Relaxed structures: CaWO4

In CaWO4, every O atom was replaced by S or Se. Each began in the structure of CaWO4, and the atoms and the lattice relaxed within its symmetry.

CaWS4 (I41/a), relaxed in optB88-vdW (SIESTA):
{"group": "I4_1/a", "origin": 2, "cell": {"a": 6.226, "c": 15.032}, "sites": [["Ca", "4a", 0, 0.25, 0.125], ["S", "16f", 0.1401, 0.0135, 0.2941], ["W", "4b", 0, 0.25, 0.625]]}
